Monoclinic PbGe3Se4 from first principles

PbGe3Se4 was built from PbGe3Te4 (Cm; itself made from GeTe by substitution) by replacing Te by Se.

Structure relaxed by PBEsol in the program VASP. Also run on that structure: the hybrid HSE06@PBE (GPAW) and r2SCAN (VASP). Relaxed separately: the machine-learned potential PET-OMat-S.

Computing times, on virtual CPUs of a shared server
Method | k-points | One run
PBEsol (VASP) | 4×4×6 | not given
r2SCAN (VASP) | 4×4×6 | not given
HSE06@PBE (GPAW) | 2×2×3 | 45 s on 2 CPUs
PET-OMat-S | n/a | under 1 s on 1 CPU
One run is the wall time to compute the 8-atom cell from scratch, at fixed geometry with those k-points, plus any analysis of its bands, orbitals and charges, which differs between methods.

Spin-orbit coupling is left out of the properties listed below, though the crystal holds Pb.

Band gap (eV): PBEsol gives 0.13, HSE06@PBE gives 0.54, r2SCAN gives 0.35
Formation energy (eV/atom): PBEsol gives −0.294, PET-OMat-S gives −0.295
Volume per atom (Å³): PBEsol gives 23.73, PET-OMat-S gives 25.85
Bulk modulus (GPa): PET-OMat-S gives 32
Harmonic-mean electron mass (m_e): r2SCAN gives 0.161

The PBEsol gap is so narrow that the bands may be crossed or inverted.

At 0 K, PET-OMat-S finds no imaginary vibration in a supercell of 16 atoms.

{"space_group": "Cm (No. 8)", "abc_angstrom": [11.523, 8.071, 4.083], "angles": [90, 91.13, 90], "sites": [["Ge", "2a", 0.9975, 0, 0.0125], ["Ge", "4b", 0.2557, 0.2527, 0.4867], ["Se", "2a", 0.2334, 0, 0.0542], ["Se", "4b", 0.4836, 0.2682, 0.5321], ["Se", "2a", 0.751, 0, 0.0489], ["Pb", "2a", 0.4975, 0, 0.015]]}

Ge has 6 Se at 2.63 to 3.15 Å; Pb has 6 Se at 2.92 to 3.05 Å.